Relaxed structures: Ni8P

Films of Ni8P were cut with (100), (110) or (101) faces. Each has the bulk's composition, and bare surfaces. The in-plane lattice was held at the bulk's, and all atoms relaxed.

The (100) surface of Ni8P (I4/mmm), 10.9 Å film, spin-polarized, relaxed in PBEsol:
27
Lattice="7.2859 0 0 0 3.4816 0 0 0 22.7551" pbc="T T F"
Ni 0 0 6.629
Ni 2.47 0 6.618
Ni 4.816 0 6.618
P 3.643 1.741 7.64
Ni 1.218 1.741 7.722
Ni 6.068 1.741 7.722
Ni 2.44 0 8.947
Ni 4.846 0 8.947
Ni 0 0 9.004
Ni 3.643 1.741 10.125
Ni 1.201 1.741 10.189
Ni 6.085 1.741 10.189
P 0 0 11.378
Ni 2.416 0 11.378
Ni 4.87 0 11.378
Ni 1.201 1.741 12.566
Ni 3.643 1.741 12.63
Ni 6.085 1.741 12.566
Ni 0 0 13.751
Ni 2.44 0 13.808
Ni 4.846 0 13.808
Ni 1.218 1.741 15.034
Ni 6.068 1.741 15.034
P 3.643 1.741 15.115
Ni 0 0 16.126
Ni 2.47 0 16.137
Ni 4.816 0 16.137

The (100) surface of Ni8P (I4/mmm), 10.9 Å film, spin-polarized, relaxed in r2SCAN (doubtful):
27
Lattice="7.3181 0 0 0 3.4997 0 0 0 22.7551" pbc="T T F"
Ni 0 0 6.58
Ni 2.478 0 6.603
Ni 4.84 0 6.603
P 3.659 1.75 7.592
Ni 1.216 1.75 7.702
Ni 6.102 1.75 7.702
Ni 2.453 0 8.93
Ni 4.865 0 8.93
Ni 0 0 8.999
Ni 3.659 1.75 10.121
Ni 1.204 1.75 10.184
Ni 6.114 1.75 10.184
P 0 0 11.378
Ni 2.429 0 11.378
Ni 4.889 0 11.378
Ni 1.204 1.75 12.571
Ni 3.659 1.75 12.634
Ni 6.114 1.75 12.571
Ni 0 0 13.757
Ni 2.453 0 13.826
Ni 4.865 0 13.826
Ni 1.216 1.75 15.053
Ni 6.102 1.75 15.053
P 3.659 1.75 15.163
Ni 0 0 16.175
Ni 2.478 0 16.152
Ni 4.84 0 16.152

The (110) surface of Ni8P (I4/mmm), 10.3 Å film, spin-polarized, relaxed in PBEsol:
18
Lattice="5.438 0 0 -1.1145 3.2984 0 0 0 21.5576" pbc="T T F"
Ni 0 0 6.594
Ni 3.283 1.109 6.583
Ni 1.04 2.189 6.583
Ni 1.627 0.55 8.219
P -0.557 1.649 8.168
Ni 2.696 2.749 8.219
Ni 0 0 9.871
Ni 3.276 1.107 9.917
Ni 1.048 2.192 9.917
Ni 1.605 0.542 11.641
Ni 2.718 2.756 11.641
Ni -0.557 1.649 11.687
Ni 3.254 1.099 13.339
Ni 1.07 2.199 13.339
P 0 0 13.389
Ni 1.597 0.54 14.975
Ni -0.557 1.649 14.964
Ni 2.726 2.759 14.975

The (110) surface of Ni8P (I4/mmm), 10.3 Å film, spin-polarized, relaxed in r2SCAN (doubtful):
18
Lattice="5.4625 -0.0013 0 -1.1203 3.3155 0 0 0 21.5576" pbc="T T F"
Ni 0 0 6.586
Ni 3.293 1.113 6.571
Ni 1.049 2.201 6.571
Ni 1.633 0.552 8.204
P -0.56 1.658 8.153
Ni 2.709 2.763 8.204
Ni 0 0 9.858
Ni 3.29 1.112 9.914
Ni 1.053 2.203 9.914
Ni 1.613 0.545 11.643
Ni 2.73 2.769 11.643
Ni -0.56 1.658 11.7
P 0 0 13.404
Ni 3.27 1.105 13.354
Ni 1.073 2.209 13.354
Ni 1.609 0.544 14.987
Ni -0.56 1.658 14.972
Ni 2.733 2.771 14.987

The (101) surface of Ni8P (I4/mmm), 9.4 Å film, spin-polarized, relaxed in PBEsol:
27
Lattice="5.438 0 0 -0.5572 5.4094 0 0 0 21.3939" pbc="T T F"
Ni 0.985 0.705 6.616
Ni 2.851 2.334 6.633
Ni 4.28 4.358 6.616
P 4.37 0.964 7.54
Ni 0.494 2.817 7.507
Ni 2.13 4.629 7.507
Ni 2.149 1.345 8.638
Ni 3.763 3.134 8.638
Ni -0.019 4.924 8.625
Ni -0.075 1.672 9.621
Ni 3.21 5.313 9.621
Ni 1.596 3.467 9.667
Ni 1.596 0.224 10.697
P 3.209 2.011 10.697
Ni 4.822 3.799 10.697
Ni 4.822 0.556 11.727
Ni 1.055 2.351 11.773
Ni 2.651 4.119 11.773
Ni 2.655 0.889 12.756
Ni 4.269 2.678 12.756
Ni 0.442 4.508 12.769
Ni 0.486 1.206 13.887
P 2.048 3.059 13.854
Ni 3.731 4.803 13.887
Ni 3.567 1.688 14.761
Ni -0.004 3.317 14.778
Ni 1.581 5.074 14.778

The (101) surface of Ni8P (I4/mmm), 9.4 Å film, spin-polarized, relaxed in r2SCAN (doubtful):
27
Lattice="5.4625 -0.0004 0 -0.5601 5.4337 0 0 0 21.3939" pbc="T T F"
Ni 1 0.695 6.579
Ni 2.864 2.344 6.628
Ni 4.314 4.367 6.579
P 4.389 0.968 7.501
Ni 0.511 2.803 7.499
Ni 2.166 4.638 7.499
Ni 2.156 1.353 8.637
Ni 3.777 3.15 8.637
Ni -0.018 4.944 8.599
Ni -0.085 1.683 9.619
Ni 3.219 5.346 9.619
Ni 1.599 3.485 9.662
Ni 1.594 0.214 10.697
P 3.223 2.02 10.697
Ni 4.853 3.826 10.697
Ni 4.847 0.555 11.732
Ni 1.07 2.357 11.775
Ni 2.667 4.128 11.775
Ni 2.669 0.89 12.757
Ni 4.291 2.687 12.757
Ni 0.442 4.53 12.795
Ni 0.474 1.237 13.895
P 2.057 3.072 13.893
Ni 3.72 4.835 13.895
Ni 3.582 1.696 14.766
Ni -0.016 3.345 14.814
Ni 1.573 5.106 14.814
